Relaxed structures: CoPt2Ge4

Films of CoPt2Ge4 were cut with (010) or (110) faces. Each has the bulk's composition, and bare surfaces. Indices refer to the conventional cell of the ordered crystal (C2/m). The in-plane lattice was held at the bulk's, and all atoms relaxed.

CoPt2Ge4 (C2/m), relaxed in r2SCAN+rVV10:
{"group": "C2/m", "cell": {"a": 11.965, "b": 3.357, "c": 6.182, "beta": 117.12}, "sites": [["Co", "2a", 0, 0, 0], ["Ge", "4i", 0.082, 0, 0.4298], ["Ge", "4i", 0.1318, 0.5, 0.9594], ["Pt", "4i", 0.2423, 0.5, 0.6982]]}

The (010) surface of CoPt2Ge4 (C2/m), 8.3 Å film, relaxed in r2SCAN:
35
Lattice="10.6928 0.0193 0 -0.4289 6.1784 0 0 0 19.622" pbc="T T F"
Ge 6.097 1.05 6.428
Ge 4.167 5.147 6.428
Ge 1.348 1.264 6.563
Pt 7.847 2.817 6.627
Co 5.132 3.099 6.604
Pt 2.417 3.381 6.627
Ge 8.916 4.934 6.563
Co 0 0 7.924
Pt 7.895 0.282 8.014
Pt 2.369 5.916 8.014
Ge 3.849 1.982 8.111
Ge 9.668 2.172 8.134
Ge 0.595 4.026 8.134
Ge 6.415 4.216 8.111
Ge 1.314 0.961 9.811
Ge 6.219 0.95 9.811
Pt 7.912 2.885 9.811
Co 5.132 3.099 9.811
Pt 2.352 3.313 9.811
Ge 4.045 5.247 9.811
Ge 8.95 5.237 9.811
Ge 3.849 1.982 11.511
Ge 9.668 2.172 11.488
Ge 0.595 4.026 11.488
Ge 6.415 4.216 11.511
Pt 7.895 0.282 11.608
Pt 2.369 5.916 11.608
Co 0 0 11.698
Pt 7.847 2.817 12.995
Co 5.132 3.099 13.018
Pt 2.417 3.381 12.995
Ge 1.348 1.264 13.059
Ge 8.916 4.934 13.059
Ge 6.097 1.05 13.194
Ge 4.167 5.147 13.194

The (010) surface of CoPt2Ge4 (C2/m), 8.3 Å film, relaxed in PBEsol:
35
Lattice="10.7246 -0.0001 0 -0.4414 6.1842 0 0 0 19.622" pbc="T T F"
Ge 6.077 1.075 6.485
Ge 4.206 5.109 6.485
Ge 1.378 1.252 6.618
Ge 8.905 4.932 6.618
Pt 7.837 2.815 6.731
Pt 2.446 3.369 6.731
Co 5.142 3.092 6.9
Co 0 0 7.937
Pt 7.938 0.327 8.065
Ge 9.724 2.147 8.141
Ge 0.559 4.037 8.141
Pt 2.345 5.857 8.065
Ge 3.805 1.883 8.208
Ge 6.478 4.302 8.208
Ge 1.274 0.965 9.811
Ge 6.232 0.963 9.811
Pt 7.959 2.863 9.811
Co 5.142 3.092 9.811
Pt 2.324 3.322 9.811
Ge 4.051 5.221 9.811
Ge 9.009 5.219 9.811
Ge 3.805 1.883 11.414
Ge 6.478 4.302 11.414
Ge 9.724 2.147 11.481
Ge 0.559 4.037 11.481
Pt 7.938 0.327 11.557
Pt 2.345 5.857 11.557
Co 0 0 11.685
Co 5.142 3.092 12.722
Pt 7.837 2.815 12.891
Pt 2.446 3.369 12.891
Ge 1.378 1.252 13.004
Ge 8.905 4.932 13.004
Ge 6.077 1.075 13.137
Ge 4.206 5.109 13.137

The (010) surface of CoPt2Ge4 (C2/m), 8.3 Å film, relaxed in r2SCAN+rVV10:
35
Lattice="10.6749 0.0159 0 -0.4301 6.1668 0 0 0 19.622" pbc="T T F"
Ge 6.085 1.046 6.444
Ge 4.16 5.137 6.444
Ge 1.35 1.259 6.574
Co 5.122 3.091 6.632
Ge 8.895 4.924 6.574
Pt 7.832 2.806 6.653
Pt 2.413 3.377 6.653
Co 0 0 7.932
Pt 7.884 0.283 8.033
Pt 2.361 5.899 8.033
Ge 3.839 1.969 8.127
Ge 9.66 2.163 8.145
Ge 0.584 4.02 8.145
Ge 6.406 4.214 8.127
Ge 6.2 0.948 9.811
Ge 1.306 0.966 9.811
Pt 7.899 2.869 9.811
Co 5.122 3.091 9.811
Pt 2.345 3.313 9.811
Ge 4.044 5.235 9.811
Ge 8.939 5.217 9.811
Ge 3.839 1.969 11.495
Ge 9.66 2.163 11.477
Ge 0.584 4.02 11.477
Ge 6.406 4.214 11.495
Pt 7.884 0.283 11.589
Pt 2.361 5.899 11.589
Co 0 0 11.69
Ge 1.35 1.259 13.048
Pt 7.832 2.806 12.969
Co 5.122 3.091 12.99
Pt 2.413 3.377 12.969
Ge 8.895 4.924 13.048
Ge 6.085 1.046 13.178
Ge 4.16 5.137 13.178

The (110) surface of CoPt2Ge4 (C2/m), 9.5 Å film, relaxed in r2SCAN:
21
Lattice="6.1933 -0.0115 0 -2.7257 5.6012 0 0 0 21.6513" pbc="T T F"
Ge -1.62 4.782 6.616
Pt 0.409 3.551 6.974
Ge 2.088 1.788 7.475
Ge 3.962 0.121 7.729
Co 0.012 0.84 7.723
Pt 2.974 3.872 8.413
Ge -1.034 2.711 8.77
Ge 0.95 0.067 9.685
Pt 0.45 4.6 9.947
Ge 2.22 2.814 10.575
Co -0.004 1.957 10.826
Ge 3.966 1.089 11.076
Pt 3.01 4.903 11.704
Ge -0.957 3.847 11.966
Ge 1.027 1.203 12.882
Pt 3.212 0.031 13.239
Co -0.019 3.074 13.929
Ge 2.224 3.782 13.922
Ge 4.098 2.115 14.176
Pt 5.777 0.352 14.677
Ge -1.113 4.733 15.035

The (110) surface of CoPt2Ge4 (C2/m), 9.5 Å film, relaxed in PBEsol:
21
Lattice="6.2 0 0 -2.7182 5.599 0 0 0 21.6513" pbc="T T F"
Ge -1.592 4.84 6.724
Pt 0.443 3.616 7.072
Ge 2.098 1.844 7.53
Ge 3.996 0.199 7.774
Co 0.022 0.909 7.81
Pt 2.972 3.937 8.467
Ge -1.055 2.753 8.815
Ge 0.987 0.084 9.73
Pt 0.495 4.623 9.966
Ge 2.207 2.8 10.584
Co 0 1.958 10.826
Ge 3.993 1.116 11.067
Pt 2.987 4.892 11.686
Ge -0.987 3.833 11.921
Ge 1.055 1.163 12.836
Pt 0.51 5.578 13.184
Co -0.022 3.007 13.841
Ge 2.204 3.717 13.878
Ge 4.102 2.072 14.121
Pt 5.757 0.3 14.579
Ge -1.126 4.675 14.928

The (110) surface of CoPt2Ge4 (C2/m), 9.5 Å film, relaxed in r2SCAN+rVV10:
21
Lattice="6.1818 -0.0095 0 -2.7189 5.5875 0 0 0 21.6513" pbc="T T F"
Ge -1.617 4.779 6.639
Pt 0.413 3.555 7
Ge 2.088 1.795 7.488
Ge 3.958 0.139 7.743
Co 0.013 0.853 7.746
Pt 2.965 3.877 8.434
Ge -1.038 2.714 8.785
Ge 0.956 0.071 9.696
Pt 0.459 4.594 9.953
Ge 2.213 2.801 10.58
Co -0.003 1.953 10.826
Ge 3.963 1.095 11.072
Pt 2.998 4.889 11.698
Ge -0.962 3.834 11.955
Ge 1.032 1.191 12.867
Pt 3.21 0.019 13.217
Co -0.019 3.053 13.905
Ge 2.217 3.756 13.909
Ge 4.088 2.101 14.163
Pt 5.763 0.341 14.651
Ge -1.108 4.713 15.012
